Monoclinic Au3Cu5Sn8 from first principles

The starting structure is that of SnCu (P6_3/mmc), with 3/8 of the Cu replaced by Au in one ordered arrangement.

How was it computed?
Our DFT code relaxed the cell in r2SCAN, with our DFT code's soft PAW datasets, plane waves to 500 eV, Gaussian smearing of 0.1 eV. A copy was also relaxed with PBEsol (our DFT code) and the machine-learned potential PET-MAD-S 1.6.

Computing times, on virtual CPUs of a shared Intel Xeon (Granite Rapids) server
Method | k-points | One run
r2SCAN (our DFT code) | 7×8×2 | 93 s on 8 CPUs
r2SCAN (VASP) | 7×8×2 | not given
PBEsol (our DFT code) | 7×8×2 | 1.8 min on 4 CPUs
LAK (VASP) | 7×8×2 | not given
PET-MAD-S 1.6 | n/a | under 1 s on 1 CPU
One run is the wall time to compute the 16-atom cell from scratch, at fixed geometry with those k-points, plus any analysis of its bands, orbitals and charges, which differs between methods.

The density of states is a broadened average over interpolated bands, and can be 20% or more from the value at the Fermi level itself. The k-mesh alone can make changes of about 3% in the density of states, so its trend here is hardly resolved.

What does the calculation predict?
Formation energy (eV/atom): r2SCAN gives −0.053, PBEsol gives −0.128, PET-MAD-S 1.6 gives −0.041
Bulk modulus (GPa): PET-MAD-S 1.6 gives 83
Density of states within 0.4 eV of E_F (states/eV per atom): r2SCAN gives 0.33, PBEsol gives 0.34

What is known of its stability?
At 0 K, PET-MAD-S 1.6 finds no imaginary vibration in a supercell of 64 atoms.

Where are the atoms?
The crystal is monoclinic (P2/m). Its primitive cell in extended XYZ format, in Å:
16
Lattice="5.2105 0 -0.0174 0 4.1861 0 -0.049 0 14.7894" pbc="T T T"
Cu 0 0 0
Cu 2.605 0 -0.009
Cu 2.566 2.093 11.166
Cu 2.581 0 7.386
Cu 2.596 2.093 3.606
Sn 3.778 0 12.424
Sn 1.269 2.093 13.639
Sn 3.756 2.093 8.663
Sn 1.406 0 9.864
Sn 3.755 0 4.908
Sn 1.406 2.093 6.109
Sn 3.892 2.093 1.133
Sn 1.383 0 2.348
Au 5.172 2.093 11.102
Au -0.025 0 7.395
Au -0.011 2.093 3.67